SrAg5Al7 (Imm2)

The starting structure is a calculated one from the Alexandria database (agm006068734).

How was it computed?
Our DFT code relaxed the cell in r2SCAN, with our DFT code's soft PAW datasets, plane waves to 500 eV, Gaussian smearing of 0.1 eV. A copy was also relaxed with PBEsol (our DFT code) and the machine-learned potential PET-MAD-S 1.6.

Computing times, on virtual CPUs of a shared Intel Xeon server
Method | k-points | One run
r2SCAN (our DFT code) | 7×7×7 | 3.1 min on 2 CPUs
r2SCAN (VASP) | 7×7×7 | not given
PBEsol (our DFT code) | 7×7×7 | 2.8 min on 2 CPUs
mBEEF (VASP) | 7×7×7 | not given
r2SCAN+SOC (our DFT code) | 7×7×7 | 4.6 min on 4 CPUs
HSE06 (our DFT code) | 7×7×7 | 2.5 min on 16 CPUs
PET-MAD-S 1.6 | n/a | under 1 s on 1 CPU
One run is the wall time to compute the 13-atom cell from scratch, at fixed geometry with those k-points, plus any analysis of its bands, orbitals and charges, which differs between methods.

The density of states is a broadened average over interpolated bands, and can be 20% or more from the value at the Fermi level itself.

Where are the atoms?
The crystal is orthorhombic, Imm2 (No. 44), with a = 5.500 Å, b = 9.315 Å, c = 9.186 Å. Its sites are Al 2a (0, 0, 0.643), 2a (0, 0, 0.355), 2b (0, 1/2, 0.264), 4d (0, 0.274, 0.504), 4d (0, 0.357, 0.992); Sr 2a (0, 0, 0.000); Ag 2b (1/2, 0, 0.211), 8e (0.249, 0.258, 0.252).

What does the calculation predict?
Property | Method and value
Formation energy (eV/atom) | r2SCAN gives −0.153, PBEsol gives −0.197, PET-MAD-S 1.6 gives −0.154
Bulk modulus (GPa) | PET-MAD-S 1.6 gives 81
Density of states within 0.4 eV of E_F (states/eV per atom) | r2SCAN gives 0.23, PBEsol gives 0.25

What is known of its stability?
At 0 K, PBEsol finds no imaginary vibration at the zone centre.